Relaxed structures from a DFT study of H on N's site in BN (P63/mmc)

They can include metastable forms and reference structures, such as a clean host or a free molecule. Learned potentials proposed many of the starting structures, and made any amorphous part.

A periodic cell (B48HN47, charge -1, net moment 1 μB), relaxed in HSE06:
96
Lattice="3.7508 -6.4965 6.5286 -7.5016 0 6.5286 -5.001 -8.662 0" pbc="T T T"
B -4.995 -7.215 1.522
B -1.243 -0.718 1.516
B -3.744 -9.378 1.598
N -3.746 -7.937 1.569
B -2.496 -7.215 1.635
N -4.994 -5.771 1.565
N -2.494 -5.772 1.647
B -3.744 -5.051 1.632
N -1.242 -3.606 1.644
B -2.493 -2.885 1.631
B 0.008 -2.882 1.63
N -2.493 -1.441 1.581
N 0.007 -1.44 1.576
B -1.243 -5.051 1.659
N -3.743 -3.606 1.651
H -5.711 -7.608 3.658
B -6.415 -8.028 4.488
B -3.731 -12.218 4.902
N -4.97 -11.482 4.913
N -2.506 -11.462 4.9
B -4.999 -10.022 4.882
B -2.551 -9.98 4.918
N -6.3 -9.401 4.855
N -1.252 -9.33 4.932
N -3.808 -9.204 4.921
B -8.798 -7.973 4.945
N -7.566 -7.264 4.852
N 0.036 -7.186 4.923
B -7.467 -5.829 4.888
B 0.047 -5.738 4.922
N -6.157 -5.215 4.937
N 1.288 -5.015 4.892
B -6.205 -3.741 4.939
B -5.021 -1.493 4.948
B -7.524 -10.129 4.959
N -8.786 -9.42 4.952
B -1.239 -7.882 4.962
B -3.841 -7.632 4.995
N -2.453 -7.14 5.025
B -4.792 -6.03 5.01
B -2.41 -5.717 5.021
N -3.678 -5.066 5.048
N -1.174 -4.994 4.961
B -3.73 -3.649 5.006
B -1.209 -3.559 4.953
N -4.995 -2.942 4.966
N -2.491 -2.897 4.991
N -2.497 -14.436 7.946
B -3.742 -13.712 8.043
N -3.743 -12.269 8.101
B -2.491 -11.546 8.122
B 0.007 -7.216 8.131
N 0.008 -5.772 8.112
N -6.243 -12.267 8.175
B -7.494 -11.544 8.192
B -4.992 -11.545 8.152
N -9.995 -10.101 8.175
N -7.494 -10.1 8.191
N -4.994 -10.102 8.178
N -2.492 -10.103 8.172
B -8.745 -9.378 8.185
B -6.242 -9.376 8.184
B -3.742 -9.378 8.185
B -1.243 -9.381 8.179
N -8.745 -7.935 8.185
N -6.243 -7.935 8.19
N -3.741 -7.938 8.217
N -1.241 -7.937 8.183
B -7.492 -7.214 8.191
B -4.99 -7.212 8.177
B -2.493 -7.215 8.195
N -7.495 -5.77 8.197
N -4.993 -5.768 8.225
N -2.491 -5.771 8.206
B -6.242 -5.049 8.201
B -3.744 -5.049 8.208
B -1.242 -5.05 8.165
N -6.244 -3.604 8.191
N -3.743 -3.603 8.208
B -4.993 -2.882 8.192
N -8.752 -13.686 11.425
B -8.762 -12.222 11.431
N -4.98 -11.575 11.444
N -7.497 -11.527 11.439
B -7.509 -10.078 11.445
B -4.986 -10.132 11.442
N -3.715 -9.451 11.443
N -6.237 -9.383 11.44
B -3.737 -7.988 11.435
B -6.233 -7.933 11.434
N -4.977 -7.226 11.422
B -4.982 -5.765 11.421
B -7.52 -14.442 11.453
N -6.278 -13.723 11.479
B -6.248 -12.273 11.452
N -2.509 -7.239 11.452

A periodic cell (B48HN47, charge -2), relaxed in HSE06:
96
Lattice="3.7508 -6.4965 6.5286 -7.5016 0 6.5286 -5.001 -8.662 0" pbc="T T T"
N -6.245 -7.938 1.471
B -3.744 -9.376 1.604
N -3.743 -7.941 1.563
B -4.991 -7.213 1.57
N -4.993 -5.767 1.551
B -3.745 -5.052 1.637
B -2.492 -2.885 1.65
B 0.008 -2.882 1.632
N -2.492 -1.44 1.617
N 0.006 -1.441 1.588
B -1.242 -0.715 1.556
B -2.498 -7.216 1.653
N -2.494 -5.772 1.657
B -1.243 -5.053 1.661
N -3.741 -3.606 1.658
N -1.243 -3.607 1.653
H -5.777 -7.642 3.771
B -6.362 -7.992 4.727
B -2.566 -9.972 4.841
N -3.815 -9.204 4.798
B -3.875 -7.586 4.839
N -6.161 -5.216 4.81
B -3.732 -12.216 4.879
N -4.97 -11.488 4.92
N -2.507 -11.463 4.851
B -5 -10.021 4.898
N -1.256 -9.331 4.888
N 0.037 -7.185 4.945
B -4.772 -6.087 4.862
B -7.468 -5.825 4.89
N 1.292 -5.013 4.883
B -6.203 -3.753 4.864
N -4.993 -2.946 4.943
N -8.784 -9.419 5.024
N -6.293 -9.405 5.021
B -8.793 -7.967 5.026
B -1.248 -7.878 4.975
N -7.571 -7.252 5.017
B 0.051 -5.739 4.952
N -1.166 -4.997 5.032
B -3.726 -3.663 5.042
B -1.206 -3.563 5.005
N -2.486 -2.9 5.05
B -5.014 -1.499 4.955
B -7.515 -10.129 5.057
N -2.447 -7.14 5.065
B -2.41 -5.72 5.094
N -3.675 -5.07 5.101
B -3.739 -13.711 8.084
N -3.742 -12.268 8.111
B -2.488 -11.545 8.117
N -2.489 -10.1 8.148
B -3.739 -9.375 8.144
N -3.738 -7.938 8.148
B -4.991 -7.212 8.064
N -6.243 -12.267 8.188
B -7.494 -11.543 8.194
B -4.99 -11.544 8.155
N -9.996 -10.101 8.174
N -7.494 -10.101 8.197
N -4.991 -10.102 8.157
B -8.745 -9.378 8.192
B -6.242 -9.375 8.162
B -1.241 -9.38 8.175
N -8.746 -7.937 8.2
N -6.246 -7.938 8.153
N -1.239 -7.937 8.187
B -7.492 -7.217 8.174
B -2.493 -7.216 8.158
B 0.008 -7.215 8.16
N -7.495 -5.771 8.183
N -4.993 -5.765 8.155
N -2.491 -5.77 8.193
N 0.01 -5.771 8.151
B -6.24 -5.05 8.164
B -3.746 -5.048 8.163
B -1.243 -5.05 8.179
N -6.244 -3.604 8.173
N -3.743 -3.602 8.199
B -4.993 -2.881 8.181
B -7.518 -14.443 11.44
N -8.752 -13.688 11.397
B -6.252 -12.27 11.44
B -8.765 -12.221 11.398
N -4.988 -11.57 11.42
N -7.501 -11.524 11.411
B -7.517 -10.073 11.411
B -4.991 -10.13 11.402
N -3.718 -9.452 11.393
N -6.241 -9.379 11.415
B -3.734 -7.991 11.403
B -6.234 -7.93 11.422
N -4.974 -7.226 11.4
N -2.506 -7.241 11.433
B -4.982 -5.766 11.398
N -6.281 -13.72 11.484

A periodic cell (B48HN47, charge +2), relaxed in DD-RSH-CAM:
96
Lattice="3.7508 -6.4965 6.5286 -7.5016 0 6.5286 -5.001 -8.662 0" pbc="T T T"
B -1.224 -5.06 1.643
N -1.232 -3.62 1.637
B 0.022 -2.901 1.632
B -3.735 -9.403 1.705
B -2.478 -7.229 1.746
N -2.488 -5.782 1.745
N -3.733 -3.621 1.718
B -2.472 -2.894 1.655
N -2.48 -1.453 1.661
N 0.016 -1.453 1.688
B -1.23 -0.739 1.71
N -6.229 -7.945 1.833
N -3.74 -7.946 1.828
B -3.686 -5.033 1.889
B -4.984 -7.27 1.966
N -4.99 -5.762 2.324
B -5.01 -5.373 3.898
N -6.262 -5 4.481
N -3.763 -5.015 4.5
B -2.536 -5.759 4.705
B -7.488 -5.743 4.695
N -7.455 -7.204 4.812
N -2.562 -7.219 4.807
B -6.268 -3.566 4.78
B -3.764 -3.584 4.793
N -5.008 -2.868 4.831
B -3.756 -12.299 4.937
N -5.014 -11.581 4.935
N -2.503 -11.574 4.944
B -5.012 -10.164 4.936
B -7.531 -10.13 4.934
B -2.486 -10.149 4.926
N -8.749 -9.374 4.922
N -6.254 -9.421 4.93
N -3.764 -9.433 4.922
N -1.266 -9.394 4.917
B -3.674 -8.059 4.862
B -6.343 -8.046 4.867
B -1.264 -7.956 4.88
B -8.754 -7.936 4.889
H -5.005 -7.49 4.853
N -0.028 -7.23 4.901
B -0.022 -5.789 4.905
N -1.283 -5.07 4.855
N 1.232 -5.069 4.939
B -1.271 -3.63 4.901
N -2.515 -2.896 4.917
B -5.012 -1.426 4.91
N -6.235 -12.279 8.146
B -7.491 -11.561 8.134
N -7.487 -10.116 8.137
N -4.988 -10.116 8.139
B -6.241 -9.391 8.129
B -3.744 -9.389 8.148
N -3.735 -7.951 8.097
N -6.238 -7.948 8.098
B -7.487 -7.225 8.136
B -4.987 -7.224 8.104
B -2.484 -7.227 8.128
N -7.486 -5.784 8.124
N -4.983 -5.785 8.097
N -2.482 -5.787 8.121
B -6.231 -5.064 8.114
B -3.733 -5.063 8.114
N -6.235 -3.621 8.129
N -3.738 -3.62 8.121
B -4.986 -2.899 8.138
B -4.995 -11.556 8.174
N -9.989 -10.113 8.175
N -2.485 -10.118 8.228
B -8.737 -9.396 8.165
B -1.232 -9.387 8.213
N -1.231 -7.953 8.156
N -8.742 -7.948 8.183
B 0.02 -7.229 8.18
N 0.019 -5.784 8.198
B -1.237 -5.06 8.154
B -3.743 -13.728 8.279
N -3.733 -12.281 8.27
B -2.536 -11.528 8.408
N -6.241 -13.713 11.438
B -6.242 -12.27 11.429
N -4.986 -11.546 11.375
B -7.504 -10.115 11.447
B -5.006 -10.098 11.413
N -6.262 -9.389 11.442
N -3.76 -9.371 11.432
B -6.264 -7.946 11.45
B -7.503 -14.437 11.462
N -8.754 -13.722 11.48
B -8.747 -12.287 11.462
N -7.498 -11.557 11.46
B -3.763 -7.928 11.466
N -5.017 -7.219 11.471
N -2.505 -7.212 11.466
B -5.011 -5.782 11.472

A periodic cell (B48HN47, charge +1, net moment 1 μB), relaxed in DD-RSH-CAM:
96
Lattice="3.7508 -6.4965 6.5286 -7.5016 0 6.5286 -5.001 -8.662 0" pbc="T T T"
B -3.747 -9.382 1.631
N -6.249 -7.94 1.59
N -3.748 -7.937 1.636
B -4.998 -7.217 1.607
B -2.496 -7.216 1.638
N -4.997 -5.774 1.636
N -2.497 -5.773 1.649
B -3.746 -5.051 1.639
B -1.246 -5.05 1.642
N -3.747 -3.608 1.646
N -1.246 -3.607 1.641
B -2.496 -2.886 1.635
B 0.005 -2.886 1.636
N -2.496 -1.443 1.622
N 0.004 -1.442 1.628
B -1.246 -0.722 1.605
H -5.407 -7.432 4.097
B -6.369 -7.999 4.577
N -6.276 -9.39 4.812
N -7.534 -7.236 4.812
B -3.743 -12.255 4.909
N -4.993 -11.522 4.903
N -2.499 -11.525 4.912
B -7.524 -10.112 4.889
B -5.017 -10.087 4.885
B -2.491 -10.089 4.93
N -8.77 -9.394 4.892
N -1.243 -9.37 4.924
B -8.786 -7.953 4.887
B -1.205 -7.935 4.927
N 0.022 -7.207 4.907
B -7.514 -5.8 4.888
B 0.027 -5.762 4.909
N -1.224 -5.033 4.919
N 1.265 -5.037 4.903
B -6.248 -3.619 4.936
B -3.741 -3.587 4.936
B -1.237 -3.588 4.91
N -5.001 -2.901 4.93
N -2.498 -2.884 4.918
B -5.016 -1.45 4.911
N -3.767 -9.334 4.96
B -3.615 -7.947 5.05
N -2.463 -7.188 4.97
B -4.952 -5.664 5.044
B -2.451 -5.745 4.959
N -6.231 -5.1 4.965
N -3.716 -5.047 4.971
B -3.748 -13.713 8.132
N 0.004 -5.773 8.148
N -6.246 -12.269 8.163
N -3.746 -12.269 8.151
B -7.496 -11.546 8.171
B -4.997 -11.547 8.159
B -2.496 -11.548 8.158
N -9.998 -10.103 8.173
N -7.497 -10.103 8.166
N -4.996 -10.103 8.158
N -2.496 -10.104 8.166
B -8.747 -9.381 8.169
B -6.247 -9.381 8.162
B -3.746 -9.383 8.164
B -1.245 -9.382 8.169
N -8.748 -7.938 8.17
N -6.246 -7.938 8.156
N -3.746 -7.938 8.151
N -1.246 -7.938 8.163
B -7.497 -7.216 8.165
B -4.998 -7.216 8.16
B -2.495 -7.215 8.168
B 0.005 -7.217 8.154
N -7.497 -5.773 8.167
N -4.997 -5.772 8.155
N -2.496 -5.772 8.163
B -6.248 -5.05 8.17
B -3.745 -5.049 8.173
B -1.245 -5.05 8.163
N -6.246 -3.607 8.17
N -3.746 -3.607 8.171
B -4.996 -2.884 8.173
B -7.512 -14.437 11.437
N -8.753 -13.706 11.432
N -6.264 -13.718 11.44
B -8.75 -12.262 11.435
B -6.255 -12.275 11.433
N -4.993 -11.56 11.436
N -7.499 -11.544 11.435
B -7.491 -10.104 11.44
B -4.997 -10.115 11.442
N -6.241 -9.384 11.436
N -3.742 -9.402 11.443
B -6.233 -7.939 11.432
B -3.747 -7.949 11.437
N -4.99 -7.219 11.429
N -2.506 -7.222 11.438
B -4.993 -5.771 11.431

A periodic cell (B48HN47), relaxed in DD-RSH-CAM:
96
Lattice="3.7508 -6.4965 6.5286 -7.5016 0 6.5286 -5.001 -8.662 0" pbc="T T T"
B -4.998 -7.217 1.521
B -1.245 -0.718 1.525
B -3.745 -9.379 1.599
N -3.747 -7.936 1.578
B -2.496 -7.215 1.623
N -4.995 -5.774 1.578
N -2.494 -5.772 1.634
B -3.745 -5.051 1.62
B -1.243 -5.049 1.646
N -3.744 -3.607 1.636
N -1.243 -3.606 1.635
B -2.494 -2.884 1.62
B 0.007 -2.882 1.626
N -2.494 -1.441 1.581
N 0.006 -1.439 1.582
H -5.641 -7.567 3.686
B -6.395 -8.016 4.46
N -6.291 -9.392 4.824
N -7.545 -7.253 4.823
B -3.737 -12.23 4.919
N -4.981 -11.494 4.922
N -2.506 -11.479 4.924
B -7.523 -10.118 4.92
B -5.012 -10.039 4.903
N -8.779 -9.406 4.916
N -1.247 -9.346 4.943
B -8.786 -7.96 4.914
B -1.227 -7.908 4.949
N 0.027 -7.197 4.916
B -7.477 -5.824 4.911
B 0.037 -5.749 4.916
N -1.201 -5.012 4.935
N 1.277 -5.023 4.903
B -1.223 -3.57 4.932
B -5.016 -1.472 4.932
B -2.529 -10.014 4.951
N -3.797 -9.236 4.988
N -2.465 -7.166 5.004
B -2.433 -5.731 4.989
N -6.166 -5.184 4.999
N -3.702 -5.057 5.014
B -6.214 -3.7 4.963
B -3.737 -3.618 4.972
N -4.997 -2.925 4.959
N -2.496 -2.889 4.954
B -3.771 -7.743 5.09
B -4.85 -5.906 5.095
N -2.499 -14.437 7.966
B -3.743 -13.713 8.056
N -3.743 -12.269 8.111
B -2.493 -11.547 8.127
B 0.007 -7.215 8.129
N 0.007 -5.772 8.114
N -6.243 -12.267 8.171
B -7.493 -11.545 8.187
B -4.992 -11.545 8.156
N -9.996 -10.101 8.169
N -7.495 -10.101 8.185
N -4.994 -10.102 8.178
N -2.493 -10.104 8.166
B -8.745 -9.379 8.177
B -6.243 -9.379 8.183
B -3.743 -9.38 8.182
B -1.243 -9.381 8.168
N -8.746 -7.936 8.174
N -6.243 -7.936 8.19
N -3.743 -7.937 8.198
N -1.243 -7.938 8.17
B -7.494 -7.215 8.183
B -4.994 -7.214 8.196
B -2.492 -7.215 8.189
N -7.495 -5.771 8.188
N -4.993 -5.77 8.206
N -2.492 -5.771 8.192
B -6.244 -5.049 8.194
B -3.742 -5.048 8.202
B -1.242 -5.049 8.163
N -6.245 -3.605 8.184
N -3.743 -3.604 8.198
B -4.994 -2.882 8.185
B -7.516 -14.438 11.449
N -8.752 -13.691 11.434
B -8.759 -12.234 11.443
N -7.495 -11.535 11.446
N -6.235 -9.386 11.448
B -3.738 -7.974 11.445
B -6.232 -7.938 11.438
N -4.982 -7.225 11.43
N -2.506 -7.232 11.449
B -4.986 -5.767 11.431
N -6.27 -13.721 11.463
B -6.246 -12.275 11.451
N -4.978 -11.571 11.458
B -7.497 -10.09 11.453
B -4.984 -10.127 11.457
N -3.717 -9.436 11.46

A periodic cell (B48HN47, charge -1, net moment 1 μB), relaxed in DD-RSH-CAM:
96
Lattice="3.7508 -6.4965 6.5286 -7.5016 0 6.5286 -5.001 -8.662 0" pbc="T T T"
B -4.995 -7.216 1.534
B -1.243 -0.716 1.533
B -3.745 -9.378 1.603
N -3.745 -7.938 1.57
B -2.497 -7.215 1.631
N -4.995 -5.773 1.566
N -2.494 -5.772 1.637
B -3.745 -5.052 1.625
N -3.742 -3.608 1.638
N -1.244 -3.606 1.637
B -2.493 -2.884 1.626
B 0.007 -2.883 1.628
N -2.493 -1.44 1.588
N 0.005 -1.44 1.584
B -1.243 -5.051 1.65
H -5.71 -7.604 3.698
B -6.425 -8.033 4.507
B -3.731 -12.214 4.907
N -4.973 -11.483 4.918
N -2.504 -11.463 4.902
B -5.003 -10.022 4.888
B -2.553 -9.98 4.912
N -6.305 -9.401 4.876
N -1.251 -9.335 4.927
N -3.81 -9.206 4.911
N -7.569 -7.267 4.872
N 0.034 -7.187 4.927
B -7.471 -5.831 4.89
B 0.053 -5.738 4.928
N -6.162 -5.214 4.923
N 1.291 -5.011 4.903
B -6.206 -3.74 4.93
B -5.019 -1.493 4.949
B -7.527 -10.131 4.967
N -8.788 -9.417 4.959
B -8.801 -7.97 4.954
B -1.236 -7.887 4.957
B -3.829 -7.632 4.986
N -2.445 -7.138 5.015
B -4.788 -6.021 5.001
B -2.408 -5.715 5.011
N -3.675 -5.063 5.035
N -1.17 -4.998 4.962
B -3.728 -3.646 4.997
B -1.209 -3.563 4.954
N -4.996 -2.942 4.96
N -2.49 -2.896 4.989
N -2.497 -14.435 7.973
B -3.742 -13.712 8.061
N -3.743 -12.268 8.109
B -2.49 -11.546 8.126
B 0.007 -7.215 8.135
N 0.008 -5.771 8.12
N -6.243 -12.266 8.172
B -7.494 -11.544 8.186
B -4.991 -11.544 8.153
N -9.996 -10.101 8.169
N -7.494 -10.1 8.187
N -4.992 -10.101 8.175
N -2.491 -10.102 8.164
B -8.745 -9.379 8.18
B -6.242 -9.377 8.18
B -3.741 -9.377 8.178
B -1.242 -9.381 8.17
N -8.746 -7.936 8.179
N -6.243 -7.936 8.19
N -3.74 -7.937 8.21
N -1.241 -7.937 8.174
B -7.492 -7.216 8.184
B -4.99 -7.212 8.177
B -2.493 -7.215 8.187
N -7.494 -5.772 8.191
N -4.993 -5.768 8.218
N -2.492 -5.77 8.197
B -6.242 -5.05 8.193
B -3.744 -5.049 8.198
B -1.243 -5.049 8.163
N -6.244 -3.604 8.185
N -3.743 -3.603 8.2
B -4.994 -2.882 8.184
N -8.752 -13.689 11.432
B -8.762 -12.224 11.435
N -4.983 -11.574 11.443
N -7.499 -11.527 11.439
B -7.506 -10.077 11.443
B -4.986 -10.132 11.441
N -6.236 -9.381 11.441
N -3.716 -9.45 11.442
B -3.737 -7.986 11.44
B -6.233 -7.931 11.439
N -4.977 -7.226 11.431
B -4.982 -5.765 11.429
B -7.52 -14.443 11.456
N -6.282 -13.723 11.479
B -6.251 -12.273 11.451
N -2.508 -7.241 11.455

A periodic cell (B48HN47, charge -2), relaxed in DD-RSH-CAM:
96
Lattice="3.7508 -6.4965 6.5286 -7.5016 0 6.5286 -5.001 -8.662 0" pbc="T T T"
N -6.246 -7.939 1.503
B -3.744 -9.376 1.608
N -3.743 -7.942 1.563
B -4.991 -7.213 1.593
B -2.499 -7.217 1.64
N -4.995 -5.768 1.553
N -2.494 -5.773 1.639
B -3.747 -5.054 1.628
B -1.244 -5.053 1.649
N -3.742 -3.607 1.642
N -1.243 -3.607 1.643
B -2.494 -2.885 1.641
B 0.008 -2.883 1.632
N -2.492 -1.441 1.616
N 0.005 -1.441 1.598
B -1.242 -0.715 1.574
H -5.749 -7.622 3.815
B -6.378 -8.003 4.725
N -3.813 -9.207 4.815
B -3.864 -7.583 4.838
N -6.166 -5.218 4.824
B -3.732 -12.218 4.891
N -4.969 -11.488 4.923
N -2.509 -11.463 4.864
B -4.999 -10.021 4.903
B -2.565 -9.972 4.854
N -1.254 -9.33 4.892
N 0.039 -7.185 4.943
B -4.76 -6.088 4.866
B -7.472 -5.826 4.896
B 0.051 -5.737 4.949
N 1.293 -5.016 4.896
B -6.204 -3.757 4.873
N -4.995 -2.946 4.941
B -7.518 -10.131 5.038
N -8.787 -9.417 5.012
N -6.298 -9.41 5.016
B -8.798 -7.965 5.014
B -1.245 -7.876 4.969
N -7.577 -7.255 5.011
N -2.44 -7.138 5.049
N -1.167 -4.996 5.014
B -3.724 -3.662 5.023
B -1.206 -3.564 4.99
N -2.487 -2.899 5.028
B -5.014 -1.499 4.951
B -2.409 -5.719 5.064
N -3.671 -5.066 5.08
B -3.739 -13.712 8.101
N -3.743 -12.269 8.121
B -2.488 -11.546 8.126
B -3.74 -9.375 8.149
B -4.99 -7.211 8.074
N 0.009 -5.771 8.147
N -6.243 -12.266 8.176
B -7.494 -11.543 8.182
B -4.99 -11.543 8.155
N -9.995 -10.101 8.168
N -7.494 -10.1 8.185
N -4.992 -10.102 8.161
N -2.49 -10.101 8.15
B -8.745 -9.378 8.181
B -6.242 -9.374 8.161
B -1.242 -9.381 8.168
N -8.746 -7.936 8.184
N -6.245 -7.936 8.162
N -3.739 -7.938 8.161
N -1.239 -7.937 8.176
B -7.491 -7.216 8.168
B -2.494 -7.216 8.156
B 0.008 -7.215 8.158
N -7.495 -5.771 8.177
N -4.993 -5.765 8.166
N -2.491 -5.77 8.181
B -6.24 -5.05 8.162
B -3.746 -5.049 8.161
B -1.244 -5.05 8.169
N -6.244 -3.604 8.172
N -3.743 -3.602 8.188
B -4.993 -2.881 8.174
B -7.518 -14.444 11.444
N -8.751 -13.688 11.41
B -6.255 -12.268 11.441
B -8.768 -12.221 11.41
N -4.992 -11.569 11.424
N -7.505 -11.524 11.415
B -7.515 -10.072 11.417
B -4.988 -10.128 11.411
N -6.239 -9.379 11.42
N -3.715 -9.45 11.406
B -3.735 -7.989 11.416
B -6.234 -7.93 11.43
N -4.975 -7.226 11.417
N -2.507 -7.242 11.44
B -4.98 -5.765 11.411
N -6.284 -13.719 11.477

A periodic cell (B48HN47, charge +1, net moment 1 μB), relaxed in HSE06:
96
Lattice="3.7508 -6.4965 6.5286 -7.5016 0 6.5286 -5.001 -8.662 0" pbc="T T T"
B -3.751 -9.388 1.642
N -6.251 -7.944 1.637
N -3.752 -7.943 1.636
B -5.001 -7.222 1.606
B -2.5 -7.222 1.631
N -5.001 -5.777 1.584
N -2.501 -5.779 1.624
B -3.749 -5.055 1.601
B -1.25 -5.057 1.632
N -3.751 -3.612 1.619
N -1.25 -3.614 1.641
B -2.499 -2.891 1.636
B 0.001 -2.893 1.641
N -2.499 -1.448 1.649
B -1.249 -0.726 1.643
N 0.001 -1.448 1.652
H -5.019 -6.772 4.081
B -5.01 -5.651 4.568
N -6.253 -5.019 4.805
N -3.757 -5.034 4.803
B -3.752 -12.297 4.906
N -5.01 -11.579 4.917
N -2.498 -11.573 4.903
B -7.518 -10.122 4.938
B -2.485 -10.144 4.926
N -8.742 -9.374 4.933
N -1.26 -9.395 4.922
B -1.267 -7.957 4.933
B -8.738 -7.936 4.94
N -0.025 -7.232 4.911
B -7.487 -5.753 4.89
B -2.523 -5.77 4.886
B -0.01 -5.792 4.909
N -1.266 -5.075 4.904
N 1.241 -5.071 4.902
B -6.255 -3.574 4.883
B -3.755 -3.59 4.884
B -1.263 -3.633 4.909
N -4.998 -2.869 4.889
N -2.5 -2.89 4.919
B -5.003 -1.43 4.911
B -5.003 -10.161 4.959
N -6.239 -9.414 4.973
N -3.761 -9.428 4.97
B -6.305 -8.028 5.05
N -7.444 -7.21 4.973
N -2.558 -7.226 4.967
B -3.695 -8.045 5.056
B -2.501 -11.553 8.131
N -2.5 -10.109 8.144
N -3.751 -7.946 8.147
B -3.751 -13.72 8.159
N -6.251 -12.276 8.169
N -3.75 -12.276 8.152
B -7.502 -11.555 8.171
B -5.001 -11.555 8.166
N -10.003 -10.11 8.177
N -7.501 -10.111 8.174
N -5.002 -10.11 8.163
B -8.752 -9.389 8.178
B -6.252 -9.389 8.172
B -3.751 -9.39 8.156
B -1.249 -9.387 8.15
N -8.752 -7.945 8.173
N -6.252 -7.944 8.154
N -1.249 -7.944 8.162
B -7.503 -7.221 8.168
B -5 -7.22 8.156
B -2.499 -7.222 8.161
B 0.002 -7.223 8.17
N -7.501 -5.779 8.163
N -5.001 -5.779 8.151
N -2.499 -5.779 8.16
N 0 -5.779 8.172
B -6.25 -5.057 8.16
B -3.749 -5.058 8.16
B -1.249 -5.057 8.17
N -6.251 -3.615 8.166
N -3.751 -3.615 8.164
B -5.001 -2.893 8.17
B -7.493 -14.433 11.439
N -8.747 -13.724 11.427
N -6.231 -13.714 11.444
B -8.74 -12.286 11.429
B -6.242 -12.272 11.439
N -7.494 -11.554 11.433
N -4.988 -11.549 11.436
B -7.498 -10.114 11.435
B -5.001 -10.101 11.432
N -6.255 -9.386 11.431
N -3.755 -9.372 11.438
B -6.262 -7.946 11.437
B -3.753 -7.931 11.436
N -5.01 -7.224 11.431
N -2.497 -7.208 11.437
B -5.001 -5.784 11.425

A periodic cell (B48HN47, charge +1, net moment 1 μB), relaxed in DD-RSH-CAM:
96
Lattice="3.7508 -6.4965 6.5286 -7.5016 0 6.5286 -5.001 -8.662 0" pbc="T T T"
B -3.75 -9.389 1.64
N -6.25 -7.945 1.636
N -3.752 -7.945 1.635
B -5.001 -7.221 1.607
B -2.501 -7.222 1.629
N -5 -5.777 1.589
N -2.5 -5.779 1.625
B -3.749 -5.056 1.603
B -1.249 -5.057 1.632
N -3.75 -3.613 1.62
N -1.25 -3.614 1.639
B -2.499 -2.891 1.633
B 0 -2.892 1.642
N -2.5 -1.448 1.644
N 0.001 -1.448 1.649
B -1.249 -0.728 1.639
H -5.02 -6.754 4.093
B -5.008 -5.641 4.58
N -6.251 -5.015 4.816
N -3.756 -5.026 4.815
B -3.75 -12.298 4.91
N -5.004 -11.579 4.92
N -2.5 -11.573 4.905
B -7.515 -10.127 4.936
B -2.481 -10.147 4.925
N -8.739 -9.379 4.93
N -1.258 -9.395 4.92
B -1.256 -7.956 4.927
B -8.745 -7.941 4.935
N -0.017 -7.229 4.91
B -2.525 -5.771 4.885
B -0.01 -5.787 4.911
B -7.485 -5.75 4.888
N -1.271 -5.071 4.904
N 1.244 -5.068 4.903
B -6.26 -3.573 4.889
B -3.759 -3.584 4.892
B -1.26 -3.629 4.912
N -5.004 -2.866 4.895
N -2.502 -2.893 4.922
B -5.002 -1.428 4.913
B -5.003 -10.161 4.957
N -6.24 -9.414 4.968
N -3.758 -9.433 4.967
B -3.676 -8.055 5.045
B -6.326 -8.035 5.037
N -7.455 -7.21 4.961
N -2.549 -7.229 4.958
B -2.501 -11.553 8.133
N -2.501 -10.11 8.145
N -3.75 -7.944 8.146
B -3.75 -13.719 8.159
N -6.251 -12.276 8.169
N -3.751 -12.275 8.154
B -7.501 -11.555 8.173
B -5.002 -11.555 8.163
N -10.002 -10.11 8.176
N -7.502 -10.11 8.172
N -5 -10.111 8.161
B -8.752 -9.388 8.172
B -6.251 -9.391 8.171
B -3.75 -9.388 8.162
B -1.249 -9.388 8.151
N -8.753 -7.944 8.171
N -6.253 -7.946 8.153
N -1.25 -7.945 8.159
B -7.503 -7.221 8.167
B -5.002 -7.222 8.157
B -2.498 -7.222 8.162
B 0.001 -7.222 8.169
N -7.501 -5.779 8.161
N -5.001 -5.781 8.155
N -2.501 -5.78 8.16
N 0.001 -5.779 8.17
B -6.25 -5.057 8.164
B -3.751 -5.057 8.163
B -1.25 -5.057 8.166
N -6.251 -3.613 8.166
N -3.75 -3.614 8.166
B -5 -2.893 8.166
B -7.497 -14.438 11.429
N -8.749 -13.721 11.43
N -6.235 -13.715 11.443
B -8.745 -12.285 11.431
B -6.243 -12.272 11.441
N -7.496 -11.558 11.434
N -4.988 -11.551 11.434
B -7.499 -10.116 11.438
B -4.999 -10.102 11.433
N -6.254 -9.39 11.433
N -3.755 -9.369 11.441
B -6.257 -7.948 11.429
B -3.757 -7.931 11.44
N -5.008 -7.22 11.432
N -2.5 -7.214 11.439
B -5.003 -5.784 11.436
